Si7Ge2Sn5 (R3m)

The starting structure is that of Si (Fd-3m), with 5/14 of the Si replaced by Sn and 1/7 of the Si replaced by Ge in one ordered arrangement.

How was it computed?
VASP relaxed the cell in r2SCAN, with PBE PAW potentials (Si, Ge_d, Sn_d), a 500 eV cutoff, Gaussian smearing of 0.02 eV. That geometry also served for the hybrid HSE06 (VASP) and MS1 (VASP). A copy was also relaxed with the machine-learned potential PET-OMat-S.

Computing times, on virtual CPUs of a shared AMD EPYC server
Method | k-points | One run
r2SCAN (VASP) | 6×6×6 | 2.7 min on 12 CPUs
MS1 (VASP) | 6×6×6 | 4.7 min on 6 CPUs
HSE06 (VASP) | 4×4×4 | 58 min on 16 CPUs
PET-OMat-S | n/a | under 1 s on 1 CPU
One run is the wall time to compute the 14-atom cell from scratch, at fixed geometry with those k-points, plus any analysis of its bands, orbitals and charges, which differs between methods.

MS1 is a meta-GGA “made simple”, with one fitted parameter. MS1 typically makes a semiconductor's gap 0.6 eV too narrow.

Where are the atoms?
Trigonal, R3m (No. 160, hexagonal axes), with a = 4.160 Å, c = 71.345 Å
Si 3a (0, 0, 0.0373), 3a (0, 0, 0.7531), 3a (0, 0, 0.4624), 3a (0, 0, 0.7860), 3a (0, 0, 0.8952), 3a (0, 0, 0.9280), 3a (0, 0, 0.3215)
Ge 3a (0, 0, 0.4960), 3a (0, 0, 0.6049)
Sn 3a (0, 0, 0.3579), 3a (0, 0, 0.0736), 3a (0, 0, 0.1762), 3a (0, 0, 0.2158), 3a (0, 0, 0.6422)

What does the calculation predict?
Property | Method and value
Band gap (eV) | r2SCAN gives 0.05, HSE06 gives 0.40, MS1 gives 0.27
Formation energy (eV/atom) | r2SCAN gives 0.137, PET-OMat-S gives 0.131
Volume per atom (Å³) | r2SCAN gives 25.46, PET-OMat-S gives 26.16
Bulk modulus (GPa) | PET-OMat-S gives 56

The r2SCAN gap is so narrow that the bands may be crossed or inverted.

What is known of its stability?
At 0 K, PET-OMat-S finds no imaginary vibration in a supercell of 56 atoms. In r2SCAN it is unstable against its elements.